Computed properties of Sc2Ti2Se7 (C2/m)

This crystal was derived from Sc2Ti2O7 (C2/m) by replacing O by Se.

Structure relaxed by PBEsol in the program GPAW. Also run on that structure: the hybrid HSE06 (VASP). Relaxed separately: LDA+U (VASP; U = 4.2 eV on Ti d) and the machine-learned potential MACE-MPA-0.

Computing times, on virtual CPUs of a shared server
Method | k-points | One run
PBEsol (GPAW) | 4×4×4 | 5.7 min on 8 CPUs
LDA+U (VASP) | 4×4×4 | not given
revTPSS (VASP) | 4×4×4 | not given
HSE06 (VASP) | 2×2×2 | not given
MACE-MPA-0 | n/a | under 1 s on 1 CPU
One run is the wall time to compute the 11-atom cell from scratch, at fixed geometry with those k-points, plus any analysis of its bands, orbitals and charges, which differs between methods.

The crystal is monoclinic (C2/m). Its primitive cell in extended XYZ format, in Å:
11
Lattice="3.8559 -5.7483 0.1323 3.8559 5.7483 0.1323 -0.8998 0 6.5241" pbc="T T T"
Se 1.598 -2.182 1.555
Se 1.598 2.182 1.555
Se 2.503 0 4.994
Se -0.45 0 3.262
Se 4.308 0 1.794
Se 5.214 -2.182 5.234
Se 5.214 2.182 5.234
Sc 3.856 2.138 0.132
Sc 3.856 -2.138 0.132
Ti 1.811 0 2.597
Ti 5.001 0 4.192

Sc has 6 Se at 2.65 to 2.75 Å; Ti has 5 Se at 2.36 to 2.62 Å.

Band gap (eV): PBEsol gives 0.26, HSE06 gives 0.93, LDA+U gives 0.40
Formation energy (eV/atom): PBEsol gives −1.180, MACE-MPA-0 gives −1.215
Volume per atom (Å³): PBEsol gives 26.42, LDA+U gives 25.97, MACE-MPA-0 gives 28.33
Bulk modulus (GPa): MACE-MPA-0 gives 31
Harmonic-mean electron mass (m_e): LDA+U gives 0.697

The PBEsol gap is so narrow that the bands may be crossed or inverted.

At 0 K, MACE-MPA-0 finds a vibration that is very soft or unstable.